Trigonal AlB4N4P from first principles

The starting structure is that of BN (F-43m), with 1/5 of the N replaced by P and 1/5 of the B replaced by Al in one ordered arrangement.

PBE: plane-wave DFT (VASP), gave the structure
PET-OMat-S: machine-learned potential, relaxed for itself

Computing times, on virtual CPUs of a shared server
Method | k-points | One run
PBE (VASP) | 12×12×12 | 4 min on 2 CPUs
PET-OMat-S | n/a | under 1 s on 1 CPU
One run is the wall time to compute the 10-atom cell from scratch, at fixed geometry with those k-points, plus any analysis of its bands, orbitals and charges, which differs between methods.

The density of states is a broadened average over interpolated bands, and can be 20% or more from the value at the Fermi level itself. The formation energy's elemental references include orthorhombic P.

Method | Formation energy (eV/atom) | Volume per atom (Å³) | Bulk modulus (GPa) | Density of states at E_F (states/eV per atom)
PBE | −0.641 | 8.02 | n/a | 0.04
PET-OMat-S | −0.699 | 7.96 | 246 | n/a

It has no band gap in PBE, and the states at the Fermi level are mainly B p and P p. Local-orbital LDA in the program SIESTA disagrees on the formation energy, giving −1.149 eV/atom. The tight-binding model GFN1-xTB has no result, as it relaxes the crystal to another structure.

At 0 K, PET-OMat-S finds no imaginary vibration in a supercell of 40 atoms.

{"space_group": "R3m (No. 160, hexagonal axes)", "abc_angstrom": [2.823, 2.823, 34.857], "angles": [90, 90, 120], "sites": [["B", "3a", 0, 0, 0.9908], ["B", "3a", 0, 0, 0.5984], ["B", "3a", 0, 0, 0.2059], ["B", "3a", 0, 0, 0.4043], ["N", "3a", 0, 0, 0.6429], ["N", "3a", 0, 0, 0.2504], ["N", "3a", 0, 0, 0.8579], ["N", "3a", 0, 0, 0.4488], ["Al", "3a", 0, 0, 0.8033], ["P", "3a", 0, 0, 0.0472]]}